Computed properties of La2PtSe (R-3m)

This crystal was modelled from La2RhSe (R-3m) by replacing Rh by Pt.

The geometry is from r2SCAN (500 eV cutoff) under symmetry constraints. Values from the hybrid HSE06 follow a separate relaxation.

Computing times, on virtual CPUs of a shared Intel Xeon server
Method | k-points | One run
r2SCAN | 12×12×12 | 2.2 min on 1 CPU
r2SCAN+SOC | 12×12×12 | 2.7 min on 2 CPUs
HSE06 | 10×10×10 | 62 s on 12 CPUs
One run is the wall time to compute the 4-atom cell from scratch, at fixed geometry with those k-points, plus any analysis of its bands, orbitals and charges, which differs between methods.

The plasma energy is the unscreened one, from the bands' slopes on the Fermi surface, which was sampled on a fine grid of its own, and not on the k-mesh. It is not the plasmon's energy, which is shifted by transitions between bands. Among metals that have been measured, Drude fits to optical data mostly come within 10% of such values for simple and noble metals. They are up to about 40% lower for transition metals and their compounds, and lower still for strongly correlated ones. The mean over directions is a root mean square, and can be far from the value in any one direction: here the values in the basal plane and along c differ by a factor of up to 1.8. Spin-orbit coupling can matter with Pt: in tests on metals with 5d elements, it lowered the plasma energy by 5% typically and 17% at most. The resistivity is only the part that phonons cause in a perfect, ordered crystal, by the Boltzmann equation with harmonic phonons and no thermal expansion. In tests, half of 74 compounds measured 1.1 to 2 times r2SCAN's value, or 1.2 to 2.1 times PBEsol's, in part from their defects. A quarter measured more, carbides often several times as much, and a few about a third less than was computed. Spin-orbit coupling is left out, and can matter with Pt: in tests with Ta, W, Re, Ir and Pt, leaving it out put the resistivity 4 to 36% low. The mean over directions is the inverse of the mean conductivity, and is near a polycrystal's value. HSE06 tends to make a metal's bands too wide and its moments too large, so a GGA is often nearer to measurement.

The crystal is trigonal (R-3m). Its primitive cell in POSCAR format:
La2PtSe
1.0
-4.2148 0 0
2.1074 -3.6501 0
2.1074 1.2167 7.4503
Se Pt La
1 1 2
Direct
0 0.5 0.5
0 0 0
0.5136 0.2568 0.7705
0.4864 0.7432 0.2295

At 0 K, r2SCAN finds no imaginary vibration in a supercell of 256 atoms.

Formation energy (eV/atom): r2SCAN gives −1.726, HSE06 gives −1.693
Volume per atom (Å³): r2SCAN gives 28.65, HSE06 gives 28.53
Resistivity from phonons at 300 K (mean over directions), in μΩ cm: r2SCAN gives 61.9
Drude plasma energy (mean over directions), in eV: r2SCAN gives 2.35

It has no band gap in r2SCAN. It has none in HSE06 either. PBEsol in a DFT program disagrees on the resistivity from phonons at 300 K (mean over directions), giving 45.4 μΩ cm.